Ge3Pb11 (R3m)

This crystal was built from Ge3Si11 (R3m; itself made from Si by substitution) by replacing Si by Pb.

The geometry is from r2SCAN (our DFT code, 500 eV cutoff) under symmetry constraints. Values from PBEsol (our DFT code) and the machine-learned potential MACE-MPA-0 follow a separate relaxation.

Computing times, on virtual CPUs of a shared AMD EPYC server
Method | k-points | One run
r2SCAN (our DFT code) | 8×8×8 | 3.1 min on 4 CPUs
r2SCAN (VASP) | 8×8×8 | not given
PBEsol (our DFT code) | 8×8×8 | 3.4 min on 2 CPUs
TM (VASP) | 8×8×8 | not given
r2SCAN (our DFT code, second run) | 8×8×8 | 2.9 min on 2 CPUs
HSE06 (our DFT code) | 4×4×4 | 83 s on 8 CPUs
HSEsol+SOC (our DFT code) | 4×4×4 | 8 min on 16 CPUs
MACE-MPA-0 | n/a | under 1 s on 1 CPU
One run is the wall time to compute the 14-atom cell from scratch, at fixed geometry with those k-points, plus any analysis of its bands, orbitals and charges, which differs between methods.

A machine-learned potential finds that this structure, once disturbed, distorts and gains at least 193 meV per atom. The density of states is a broadened average over interpolated bands, and can be 20% or more from the value at the Fermi level itself.

The crystal is trigonal (R3m). Its primitive cell in extended XYZ format, in Å:
14
Lattice="4.0708 -2.3503 0 0 -4.7006 0 -1.357 2.3503 -27.4915" pbc="T T T"
Pb 2.714 -4.701 -24.459
Pb 1.357 -2.35 -25.661
Pb 2.714 -4.701 -21.441
Pb 1.357 -2.35 -16.682
Pb 0 0 -17.882
Pb 1.357 -2.35 -13.662
Pb 0 0 -8.908
Pb 2.714 -4.701 -10.102
Pb 1.357 -2.35 -4.752
Pb 0 0 -5.927
Pb 1.357 -2.35 -1.729
Ge 0 0 -20.617
Ge 2.714 -4.701 -12.839
Ge 2.714 -4.701 -0.906

Property | Method and value
Formation energy (eV/atom) | r2SCAN gives 0.218, PBEsol gives 0.323, MACE-MPA-0 gives 0.291
Volume per atom (Å³) | r2SCAN gives 37.58, PBEsol gives 36.98, MACE-MPA-0 gives 37.85
Density of states within 0.4 eV of E_F (states/eV per atom) | r2SCAN gives 0.27, PBEsol gives 0.30

It has no band gap in r2SCAN, and the states at the Fermi level are mainly Pb p.

At 0 K, MACE-MPA-0 finds a vibration that is very soft or unstable. In r2SCAN it is unstable against its elements.